Trigonal ZrPtS4 from first principles

This crystal was modelled from SnPtS4 (P3m1; itself made from SnS2 by substitution) by replacing Sn by Zr.

Method
Structure relaxed by PBE+D3(BJ) in the program VASP. Also run on that structure: G0W0@LDA (ABINIT). Relaxed separately: the machine-learned potential MACE-MPA-0+D3(BJ).

Computing times, on virtual CPUs of a shared server
Method | k-points | One run
PBE+D3(BJ) (VASP) | 8×8×2 | not given
GLLB-SC (GPAW) | 8×8×2 | 35 s on 2 CPUs
HSE06@PBE (GPAW) | 5×5×1 | 33 s on 2 CPUs
G0W0@LDA (ABINIT) | 4×4×1 | not given
MACE-MPA-0+D3(BJ) | n/a | under 1 s on 1 CPU
One run is the wall time to compute the 6-atom cell from scratch, at fixed geometry with those k-points, plus any analysis of its bands, orbitals and charges, which differs between methods.

The G0W0@LDA gap is rough, as its k-mesh is coarse. Spin-orbit coupling is left out of the properties listed below, though the crystal holds Pt. The formation energy's elemental references include the S8 molecule. In PBE+D3(BJ), the valence edge lies off the points of symmetry and was only roughly located, which at times puts the hole mass 10% or more off.

Structure
The crystal is trigonal (P3m1). Its primitive cell in extended XYZ format, in Å:
6
Lattice="3.588 0 0 -1.794 3.1073 0 0 0 10.9581" pbc="T T T"
S 1.794 1.036 8.055
S 0 2.072 2.849
S 0 0 10.842
S 0 0 5.646
Zr 1.794 1.036 1.369
Pt 0 2.072 6.853

Zr has 6 S at 2.55 Å; Pt has 6 S at 2.39 to 2.40 Å.

Properties
Property | Method and value
Band gap (eV) | PBE+D3(BJ) gives 0.38, G0W0@LDA gives 1.13
Formation energy (eV/atom) | PBE+D3(BJ) gives −1.043, MACE-MPA-0+D3(BJ) gives −1.016
Volume per atom (Å³) | PBE+D3(BJ) gives 20.36, MACE-MPA-0+D3(BJ) gives 20.58
Bulk modulus (GPa) | PBE+D3(BJ) gives 46, MACE-MPA-0+D3(BJ) gives 49
Harmonic-mean electron mass (m_e) | PBE+D3(BJ) gives 0.588
Harmonic-mean hole mass (m_e) | PBE+D3(BJ) gives 1.17

In PBE+D3(BJ) the gap is indirect; the valence edge is mainly S p; the conduction edge is mainly Zr d.

Stability
At 0 K, PBE+D3(BJ) finds no imaginary vibration at the zone centre.